Relaxed structures: VSnS3Se

A uniaxial stress strained VSnS3Se along [1-100]. Positive strain is tensile. Indices refer to the conventional cell of the ordered crystal (P3m1). The atoms and the rest of the lattice relaxed, so that the only stress is the imposed one.

VSnS3Se (P3m1), -1.2% uniaxial strain along [1-100], spin-polarized, relaxed in PBE+D3(BJ) (VASP):
{"group": "Cm", "cell": {"a": 6.012, "b": 3.53, "c": 11.563, "beta": 90.01}, "sites": [["S", "2a", 0.1679, 0.5, 0.2431], ["S", "2a", 0.3297, 0, 0.4825], ["S", "2a", 0.3358, 0, 0.0146], ["Se", "2a", 0.0007, 0, 0.7645], ["Sn", "2a", 0.1645, 0.5, 0.6156], ["V", "2a", 0.0014, 0, 0.1296]]}

VSnS3Se (P3m1), -2.4% uniaxial strain along [1-100], spin-polarized, relaxed in PBE+D3(BJ) (VASP):
{"group": "Cm", "cell": {"a": 5.939, "b": 3.549, "c": 11.586, "beta": 90.08}, "sites": [["S", "2a", 0.1716, 0.5, 0.7567], ["S", "2a", 0.3234, 0, 0.5175], ["S", "2a", 0.3416, 0, 0.9856], ["Se", "2a", 0.499, 0.5, 0.2353], ["Sn", "2a", 0.1597, 0.5, 0.3844], ["V", "2a", 0.0048, 0, 0.8705]]}

VSnS3Se (P3m1), -3.6% uniaxial strain along [1-100], spin-polarized, relaxed in PBE+D3(BJ) (VASP):
{"group": "Cm", "cell": {"a": 5.866, "b": 3.568, "c": 11.605, "beta": 90.31}, "sites": [["S", "2a", 0.1734, 0.5, 0.7566], ["S", "2a", 0.317, 0, 0.5176], ["S", "2a", 0.3473, 0, 0.9858], ["Se", "2a", 0.4947, 0.5, 0.2351], ["Sn", "2a", 0.1541, 0.5, 0.3845], ["V", "2a", 0.0134, 0, 0.8704]]}

VSnS3Se (P3m1), -3.6% uniaxial strain along [1-100], other dimensions held, spin-polarized, relaxed in PBE+D3(BJ) (VASP):
{"group": "Cm", "cell": {"a": 5.866, "b": 3.513, "c": 11.531, "beta": 90.0}, "sites": [["S", "2a", 0.1714, 0.5, 0.245], ["S", "2a", 0.3216, 0, 0.4808], ["S", "2a", 0.3419, 0, 0.0127], ["Se", "2a", 0.4986, 0.5, 0.7664], ["Sn", "2a", 0.1587, 0.5, 0.6154], ["V", "2a", 0.0078, 0, 0.1297]]}
